Relaxed structures from a DFT study of Ge on B's site in BAs (F-43m)

They can include metastable forms, forms that only their symmetry keeps from distorting, and reference structures, such as a clean host or a free molecule. Many lattices were held, and may come from another functional.

A supercell with the defect (32 As, 31 B and 1 Ge atoms, charge +1), relaxed in r2SCAN:
64
Lattice="0 9.573 0 -9.573 0 0 0 0 9.573" pbc="T T T"
B -4.787 0 0
Ge 0 0 0
B -2.432 2.432 0.005
B -4.787 4.787 0
B 0 4.787 0
B -7.141 7.141 0.005
As -3.597 1.196 1.196
As -5.963 3.61 1.198
As -1.196 3.597 1.196
As -8.377 5.976 1.196
As -3.61 5.963 1.198
As -5.976 8.377 1.196
As -8.239 1.334 1.334
As -1.334 8.239 1.334
B -2.432 0.006 2.432
B -4.784 2.396 2.395
B -0.006 2.432 2.432
B -7.178 4.789 2.395
B -2.396 4.784 2.395
B -9.567 7.141 2.432
B -4.789 7.178 2.395
B -7.141 9.567 2.432
As -5.963 1.198 3.61
As -1.196 1.196 3.596
As -8.375 3.61 3.61
As -3.59 3.59 3.59
As -5.983 5.983 3.59
As -1.198 5.963 3.61
As -8.377 8.377 3.596
As -3.61 8.375 3.61
B -4.787 0 4.786
B 0 0 4.786
B -7.178 2.395 4.789
B -2.396 2.396 4.783
B -4.787 4.787 4.786
B 0 4.787 4.786
B -7.178 7.178 4.783
B -2.396 7.178 4.789
As -8.377 1.196 5.976
As -3.61 1.198 5.963
As -5.983 3.59 5.983
As -1.198 3.61 5.963
As -8.375 5.963 5.963
As -3.59 5.983 5.983
As -5.963 8.375 5.963
As -1.196 8.377 5.976
B -7.141 0.006 7.141
B -9.567 2.432 7.141
B -0.006 7.141 7.141
B -2.432 9.567 7.141
B -4.789 2.396 7.177
B -7.178 4.784 7.177
B -2.396 4.789 7.177
B -4.784 7.178 7.177
As -1.335 1.334 8.238
As -8.239 8.239 8.238
As -5.976 1.196 8.376
As -8.377 3.597 8.376
As -3.61 3.61 8.374
As -5.963 5.963 8.374
As -1.196 5.976 8.376
As -3.597 8.377 8.376
B -7.141 2.432 9.567
B -2.432 7.141 9.567

A supercell with the defect (108 As, 107 B and 1 Ge atoms, charge +1), relaxed in r2SCAN:
216
Lattice="0 14.3596 0 -14.3596 0 0 0 0 14.3596" pbc="T T T"
B -9.565 0 0
B -4.795 0 0
B -7.179 2.396 0
B -2.438 2.438 0.005
B -4.803 4.803 0.002
B 0 4.795 0
B -11.963 7.18 0
B -7.18 7.18 0
B -2.396 7.18 0
B -9.556 9.557 0.002
B 0 9.565 0
B -11.921 11.922 0.005
B -7.18 11.964 0
Ge -0.002 14.358 0.002
As -8.372 1.198 1.199
As -3.602 1.197 1.197
As -10.739 3.621 1.201
As -5.987 3.593 1.198
As -1.197 3.602 1.197
As -13.161 5.987 1.199
As -8.369 5.99 1.198
As -3.594 5.986 1.198
As -10.766 8.373 1.198
As -5.991 8.369 1.199
As -1.199 8.372 1.199
As -3.622 10.738 1.201
As -13.163 10.757 1.197
As -8.373 10.766 1.198
As -10.758 13.162 1.197
As -5.988 13.161 1.199
As -13.02 1.339 1.337
As -1.341 13.018 1.341
B -7.18 0 2.396
B -2.438 0.005 2.438
B -9.563 2.397 2.397
B -4.79 2.397 2.396
B -0.005 2.438 2.438
B -11.962 4.796 2.397
B -7.179 4.789 2.395
B -2.396 4.791 2.396
B -9.57 7.181 2.395
B -4.789 7.179 2.396
B 0 7.18 2.396
B -11.963 9.569 2.396
B -7.18 9.57 2.396
B -2.397 9.563 2.397
B -14.355 11.921 2.438
B -9.569 11.963 2.396
B -4.797 11.962 2.397
B -11.921 14.355 2.438
As -10.739 1.2 3.621
As -5.987 1.198 3.594
As -1.197 1.197 3.602
As -13.159 3.621 3.621
As -8.372 3.594 3.594
As -3.592 3.591 3.592
As -10.766 5.988 3.594
As -5.984 5.983 3.592
As -1.198 5.986 3.594
As -13.162 8.372 3.594
As -8.377 8.376 3.592
As -3.595 8.371 3.595
As -1.201 10.738 3.622
As -10.769 10.768 3.592
As -5.988 10.765 3.595
As -13.163 13.162 3.602
As -8.373 13.161 3.594
As -3.622 13.158 3.622
B -4.804 0.002 4.804
B 0 0 4.795
B -11.962 2.397 4.796
B -7.179 2.396 4.789
B -2.396 2.397 4.79
B -9.571 4.789 4.788
B -4.787 4.788 4.787
B -0.002 4.803 4.803
B -11.964 7.181 4.789
B -7.18 7.18 4.787
B -2.396 7.179 4.789
B -14.357 9.556 4.804
B -9.572 9.572 4.787
B -4.788 9.571 4.788
B -11.963 11.963 4.79
B -7.18 11.964 4.789
B -2.397 11.962 4.797
B -9.556 14.357 4.803
As -13.161 1.198 5.988
As -8.37 1.198 5.99
As -3.594 1.198 5.987
As -10.765 3.594 5.988
As -5.984 3.592 5.984
As -1.198 3.593 5.987
As -13.162 5.99 5.99
As -8.376 5.984 5.984
As -3.592 5.983 5.984
As -10.768 8.376 5.984
As -5.985 8.375 5.985
As -1.199 8.369 5.991
As -13.162 10.766 5.987
As -8.377 10.767 5.984
As -3.595 10.765 5.988
As -10.766 13.161 5.987
As -5.991 13.161 5.991
As -1.199 13.161 5.988
B -11.963 0 7.179
B -7.18 0 7.18
B -2.396 0 7.18
B -9.57 2.396 7.18
B -4.789 2.396 7.179
B 0 2.396 7.179
B -11.964 4.79 7.18
B -7.179 4.788 7.179
B -2.395 4.789 7.179
B -9.572 7.18 7.179
B -4.787 7.18 7.18
B 0 7.18 7.18
B -11.964 9.571 7.179
B -7.18 9.572 7.18
B -2.396 9.57 7.181
B -9.57 11.964 7.179
B -4.789 11.964 7.181
B 0 11.964 7.18
As -10.766 1.198 8.373
As -5.99 1.198 8.37
As -1.199 1.198 8.372
As -13.162 3.594 8.373
As -8.376 3.592 8.376
As -3.594 3.594 8.372
As -10.768 5.983 8.376
As -5.984 5.984 8.376
As -1.198 5.99 8.369
As -13.162 8.369 8.37
As -8.376 8.375 8.376
As -3.592 8.376 8.377
As -10.766 10.765 8.372
As -5.984 10.767 8.377
As -1.198 10.766 8.373
As -13.161 13.161 8.372
As -8.369 13.161 8.369
As -3.594 13.161 8.373
B -9.556 0.003 9.556
B 0 0 9.565
B -11.962 2.397 9.568
B -7.18 2.396 9.57
B -2.397 2.397 9.563
B -14.357 4.804 9.556
B -9.571 4.788 9.571
B -4.788 4.789 9.571
B -11.964 7.18 9.57
B -7.179 7.18 9.572
B -2.395 7.181 9.57
B -9.571 9.572 9.571
B -4.787 9.572 9.572
B -0.002 9.557 9.556
B -11.962 11.963 9.563
B -7.179 11.964 9.57
B -2.396 11.963 9.569
B -4.803 14.357 9.556
As -3.621 1.2 10.739
As -1.201 3.621 10.739
As -13.159 10.738 10.739
As -10.739 13.159 10.739
As -13.162 1.197 10.757
As -8.373 1.198 10.766
As -10.768 3.592 10.768
As -5.988 3.594 10.765
As -13.162 5.987 10.766
As -8.376 5.983 10.768
As -3.594 5.988 10.766
As -10.765 8.372 10.765
As -5.984 8.376 10.768
As -1.198 8.373 10.766
As -8.372 10.765 10.766
As -3.592 10.768 10.769
As -5.987 13.161 10.766
As -1.197 13.162 10.758
B -11.921 0.007 11.921
B -14.352 2.439 11.921
B -0.005 11.922 11.921
B -2.438 14.355 11.921
B -7.179 0 11.963
B -9.568 2.397 11.962
B -4.796 2.397 11.962
B -11.962 4.792 11.962
B -7.18 4.79 11.964
B -2.397 4.796 11.962
B -9.57 7.18 11.964
B -4.789 7.181 11.964
B 0 7.18 11.963
B -11.962 9.564 11.962
B -7.179 9.571 11.964
B -2.396 9.569 11.963
B -9.563 11.963 11.962
B -4.79 11.963 11.963
As -1.337 1.339 13.021
As -13.02 13.022 13.021
As -10.757 1.198 13.162
As -5.988 1.198 13.161
As -13.162 3.603 13.162
As -8.373 3.594 13.162
As -3.621 3.621 13.159
As -10.766 5.987 13.162
As -5.99 5.99 13.162
As -1.199 5.987 13.161
As -13.161 8.372 13.161
As -8.37 8.369 13.162
As -3.594 8.372 13.162
As -10.739 10.738 13.159
As -5.987 10.766 13.162
As -1.197 10.757 13.163
As -8.372 13.161 13.161
As -3.602 13.162 13.163
B -11.921 2.439 14.352
B -9.556 4.804 14.357
B -4.804 9.556 14.357
B -2.438 11.921 14.355

A supercell with the defect (32 As, 31 B and 1 Ge atoms, charge +1), relaxed in HSE06 with r2SCAN's correction to the forces for the k-mesh:
64
Lattice="0 9.5368 0 -9.5368 0 0 0 0 9.5368" pbc="T T T"
B -2.422 2.424 0.005
B -7.113 7.115 0.005
As -3.584 1.191 1.193
As -5.941 3.595 1.195
As -1.193 3.582 1.193
As -3.597 5.94 1.195
As -8.346 5.953 1.193
As -5.955 8.344 1.193
As -8.207 1.33 1.333
As -1.332 8.205 1.332
B -2.421 0.007 2.421
B -4.765 2.387 2.385
B -0.005 2.424 2.422
B -7.149 4.772 2.385
B -2.385 4.767 2.385
B -9.529 7.115 2.421
B -4.77 7.152 2.385
B -7.113 9.532 2.422
As -5.942 1.193 3.598
As -1.193 1.191 3.584
As -8.344 3.595 3.598
As -3.577 3.576 3.578
As -1.195 5.94 3.597
As -5.961 5.959 3.578
As -8.346 8.344 3.584
As -3.597 8.342 3.597
B -9.536 0.001 4.768
B -4.767 0.001 4.767
B -7.15 2.387 4.77
B -2.385 2.387 4.765
B -4.767 4.77 4.767
B 0.001 4.769 4.767
B -7.149 7.151 4.765
B -2.385 7.152 4.77
As -3.598 1.193 5.942
As -1.195 3.595 5.941
As -8.344 5.939 5.942
As -5.941 8.342 5.941
As -8.346 1.191 5.956
As -5.961 3.576 5.961
As -3.577 5.959 5.961
As -1.193 8.344 5.955
B -7.113 0.007 7.113
B -9.53 2.424 7.113
B -4.77 2.387 7.149
B -7.15 4.766 7.149
B -2.385 4.772 7.149
B -0.005 7.115 7.113
B -4.765 7.151 7.149
B -2.422 9.532 7.113
As -1.333 1.33 8.207
As -8.207 8.204 8.207
As -5.955 1.191 8.346
As -8.346 3.581 8.346
As -3.598 3.595 8.344
As -5.942 5.939 8.344
As -1.193 5.953 8.346
As -3.584 8.344 8.346
Ge -9.535 0.002 9.535
B -4.767 0.001 9.536
B -7.113 2.424 9.53
B -9.536 4.769 9.536
B -4.767 4.769 9.536
B -2.421 7.115 9.529

A supercell with the defect (32 As, 31 B and 1 Ge atoms, charge +1), relaxed in PBEsol with r2SCAN's correction to the forces for the k-mesh:
64
Lattice="0 9.5552 0 -9.5552 0 0 0 0 9.5552" pbc="T T T"
Ge 0 0 0
B -2.427 2.429 0.006
B -7.126 7.128 0.006
As -3.591 1.193 1.195
As -5.952 3.603 1.198
As -1.195 3.589 1.195
As -8.362 5.965 1.195
As -3.605 5.95 1.198
As -5.966 8.36 1.195
As -8.217 1.338 1.339
As -1.341 8.215 1.341
B -2.427 0.008 2.427
B -4.774 2.392 2.39
B -0.006 2.429 2.427
B -7.164 4.781 2.39
B -2.39 4.776 2.39
B -9.547 7.128 2.427
B -4.78 7.165 2.39
B -7.126 9.549 2.427
As -5.952 1.196 3.605
As -1.195 1.193 3.591
As -8.36 3.603 3.605
As -3.584 3.582 3.584
As -5.973 5.971 3.584
As -1.198 5.95 3.605
As -8.362 8.36 3.591
As -3.605 8.357 3.605
B -9.554 0.001 4.777
B -4.777 0.001 4.777
B -7.163 2.392 4.779
B -2.39 2.392 4.774
B -9.554 4.779 4.777
B -4.777 4.779 4.777
B -7.164 7.165 4.774
B -2.39 7.165 4.779
As -8.362 1.193 5.966
As -3.605 1.196 5.952
As -5.973 3.583 5.973
As -1.198 3.603 5.952
As -8.36 5.95 5.952
As -3.584 5.971 5.973
As -5.952 8.358 5.952
As -1.195 8.36 5.966
B -7.126 0.009 7.126
B -9.546 2.429 7.126
B -0.006 7.128 7.126
B -2.427 9.549 7.126
B -4.779 2.392 7.163
B -7.163 4.776 7.163
B -2.39 4.781 7.164
B -4.774 7.165 7.164
As -1.339 1.338 8.217
As -8.217 8.217 8.217
As -5.966 1.193 8.362
As -8.362 3.589 8.362
As -3.605 3.603 8.36
As -5.952 5.95 8.36
As -1.195 5.964 8.362
As -3.591 8.36 8.362
B -7.126 2.429 9.546
B -2.427 7.128 9.547
B -4.777 0.001 9.554
B -9.554 4.778 9.554
B -4.777 4.779 9.554
